Computed properties of CaIn2Se4 (I422)

CaIn2Se4 was built from CaAl2Se4 (I422) by replacing Al by In.

Method
r2SCAN: meta-GGA DFT (our DFT code), gave the structure
HSE06: hybrid DFT (VASP), at the r2SCAN geometry
PBEsol: plane-wave DFT (our DFT code), relaxed for itself
PET-OMAD-S: machine-learned potential, relaxed for itself

Computing times, on virtual CPUs of a shared AMD EPYC server
Method | k-points | One run
r2SCAN (our DFT code) | 5×5×5 | 49 s on 1 CPU
PBEsol (our DFT code) | 5×5×5 | 25 s on 1 CPU
r2SCAN+D3(BJ)-ATM (our DFT code) | 5×5×5 | 43 s on 1 CPU
HLE17 (VASP) | 5×5×5 | not given
HSE06 (VASP) | 3×3×3 | not given
DD-r2SCANH (VASP) | 3×3×3 | not given
PET-OMAD-S | n/a | under 1 s on 1 CPU
One run is the wall time to compute the 7-atom cell from scratch, at fixed geometry with those k-points, plus any analysis of its bands, orbitals and charges, which differs between methods. One run of DD-r2SCANH (VASP) leaves out the run for its permittivity.

Structure
{"space_group": "I422 (No. 97)", "abc_angstrom": [7.657, 7.657, 6.685], "angles": [90, 90, 90], "sites": [["In", "4c", 0, 0.5, 0], ["Ca", "2a", 0, 0, 0], ["Se", "8j", 0.3154, 0.1846, 0.25]]}

Stability
At 0 K, r2SCAN finds a vibration that is very soft or unstable, though PBEsol finds no imaginary vibration at the zone centre.

Properties
Property | Method and value
Band gap (eV) | r2SCAN gives 2.05, HSE06 gives 2.40, PBEsol gives 1.45
Formation energy (eV/atom) | r2SCAN gives −1.081, PBEsol gives −0.876, PET-OMAD-S gives −0.877
Volume per atom (Å³) | r2SCAN gives 27.99, PBEsol gives 26.69, PET-OMAD-S gives 26.71
Bulk modulus (GPa) | PBEsol gives 34, PET-OMAD-S gives 34
Harmonic-mean electron mass (m_e) | r2SCAN gives 0.223, PBEsol gives 0.192
Harmonic-mean hole mass (m_e) | r2SCAN gives 0.64, PBEsol gives 0.56
Mean electronic permittivity | r2SCAN gives 6.57, PBEsol gives 8.18
Shear modulus (GPa) | PBEsol gives 16, PET-OMAD-S gives 16
Debye temperature from elasticity (K) | PBEsol gives 193, PET-OMAD-S gives 195

In r2SCAN the gap is indirect; the valence edge is mainly Se p. The cohesive energies that follow leave out zero-point motion and spin-orbit coupling. Auxiliary-field quantum Monte Carlo (AFQMC, in our DFT code with VASP) gives a cohesive energy of 3.55 ± 0.11 eV/atom at the r2SCAN geometry, while PBEsol gives 3.67, r2SCAN gives 3.51, Hartree-Fock gives 2.14 and the RPA on Hartree-Fock's orbitals gives 3.22.